Pd3Ni3Ge2Si (Pm)

This crystal was built from Pt3Ni3Ge2Si (Pm; itself made from Pt2Ge by substitution) by replacing Pt by Pd.

How was it computed?
PBEsol: plane-wave DFT (GPAW), gave the structure
PET-OMat-S: machine-learned potential, relaxed for itself
RPBE: plane-wave DFT (VASP), relaxed for itself

Computing times, on virtual CPUs of a shared server
Method | k-points | One run
PBEsol (GPAW) | 6×9×5 | 4.2 min on 8 CPUs
RPBE (VASP) | 6×9×5 | not given
r2SCAN (VASP) | 6×9×5 | not given
PET-OMat-S | n/a | under 1 s on 1 CPU
One run is the wall time to compute the 9-atom cell from scratch, at fixed geometry with those k-points, plus any analysis of its bands, orbitals and charges, which differs between methods.

The density of states is a broadened average over interpolated bands, and can be 20% or more from the value at the Fermi level itself. The properties listed below are for a state with no moment on Ni. The k-mesh alone can make changes of about 3% in the density of states, so its trend here is hardly resolved.

What does the calculation predict?
Formation energy (eV/atom): PBEsol gives −0.505, PET-OMat-S gives −0.454, RPBE gives −0.440
Volume per atom (Å³): PBEsol gives 13.08, PET-OMat-S gives 13.56, RPBE gives 13.99
Bulk modulus (GPa): PET-OMat-S gives 160
Density of states within 0.4 eV of E_F (states/eV per atom): PBEsol gives 0.27, RPBE gives 0.31

It has no band gap in PBEsol.

What is known of its stability?
At 0 K, PET-OMat-S finds no imaginary vibration in a supercell of 18 atoms.

Where are the atoms?
The crystal is monoclinic (Pm). Its primitive cell in POSCAR format:
Pd3Ni3Ge2Si
1.0
6.2682 0 0.0157
0 3.4081 0
-3.0826 0 5.5043
Si Ni Ge Pd
1 3 2 3
Direct
0.6735 0 0.3436
0.6253 0.5 0.591
0.9949 0 0.7345
0.737 0 0.0017
0.3449 0 0.6797
0.9788 0.5 0.9793
0.4078 0.5 0.0088
0.9727 0.5 0.392
0.265 0 0.2693